Crystal record: HfTaAsP (P-6m2)

This crystal was derived from HfZrAsP (P-6m2) by replacing Zr by Ta.

Structure relaxed by r2SCAN in our DFT code. Relaxed separately: PBEsol (our DFT code) and the machine-learned potential MACE-MPA-0.

Computing times, on virtual CPUs of a shared Intel Xeon server
Method | k-points | One run
r2SCAN (our DFT code) | 12×12×3 | 1.9 min on 1 CPU
PBEsol (our DFT code) | 12×12×3 | 74 s on 1 CPU
OFR2 (VASP) | 12×12×3 | not given
rSCAN (GPAW) | 12×12×3 | not given
HSE06 (our DFT code) | 10×10×3 | 64 s on 8 CPUs
MACE-MPA-0 | n/a | under 1 s on 1 CPU
One run is the wall time to compute the 8-atom cell from scratch, at fixed geometry with those k-points, plus any analysis of its bands, orbitals and charges, which differs between methods.

A machine-learned potential finds that this structure, once disturbed, distorts and gains at least 16 meV per atom. The formation energy's elemental references include orthorhombic P. The density of states is a broadened average over interpolated bands, and can be 20% or more from the value at the Fermi level itself.

Property | r2SCAN | PBEsol | MACE-MPA-0
Formation energy (eV/atom) | −0.971 | −0.922 | −0.855
Volume per atom (Å³) | 17.77 | 17.40 | 17.84
Bulk modulus (GPa) | n/a | 165 | 143
Density of states at E_F (states/eV per atom) | 0.40 | 0.42 | n/a
Shear modulus (GPa) | n/a | 89 | 78
Debye temperature from elasticity (K) | n/a | 361 | 340
Highest phonon at Γ (cm⁻¹) | n/a | 414 | 340

It has no band gap in r2SCAN, and the states at the Fermi level are mainly Ta d and Hf d. It has none in HSE06 either.

At 0 K, PBEsol finds no imaginary vibration at the zone centre, though MACE-MPA-0 finds it unstable, with imaginary vibration in a supercell of 32 atoms (down to 52i cm⁻¹).

The crystal is hexagonal (P-6m2). Its primitive cell in fractional coordinates:
a, b, c = 3.687, 3.687, 12.078 Å; α, β, γ = 90°, 90°, 120°
P 0.6667 0.3333 0.2419
P 0.6667 0.3333 0.7581
As 0 0 0
As 0.3333 0.6667 0.5
Ta 0.3333 0.6667 0.1386
Ta 0.3333 0.6667 0.8614
Hf 0 0 0.3553
Hf 0 0 0.6447